Relaxed structures: TiO2

Shear strain was applied to TiO2 between [100] and [001]. The strain is the decrease of the right angle between them, in hundredths of a radian. Only the atoms relaxed in the strained cells.

TiO2 (I41/amd), +1.5% shear strain between [100] and [001], relaxed in PBEsol (VASP):
{"group": "C2/m", "cell": {"a": 10.229, "b": 3.773, "c": 3.773, "beta": 110.79}, "sites": [["O", "4i", 0.0825, 0.5, 0.3298], ["O", "4i", 0.1675, 0, 0.9116], ["Ti", "4i", 0.125, 0.5, 0.8703]]}

TiO2 (I41/amd), +3% shear strain between [100] and [001], relaxed in PBEsol (VASP):
{"group": "C2/m", "cell": {"a": 10.177, "b": 3.773, "c": 3.774, "beta": 110.04}, "sites": [["O", "4i", 0.0823, 0.5, 0.3272], ["O", "4i", 0.1677, 0, 0.9065], ["Ti", "4i", 0.1251, 0.5, 0.8655]]}

TiO2 (I41/amd), +4.5% shear strain between [100] and [001], relaxed in PBEsol (VASP):
{"group": "C2/m", "cell": {"a": 10.125, "b": 3.773, "c": 3.774, "beta": 109.28}, "sites": [["O", "4i", 0.0821, 0.5, 0.3244], ["O", "4i", 0.1679, 0, 0.9012], ["Ti", "4i", 0.1252, 0.5, 0.8608]]}
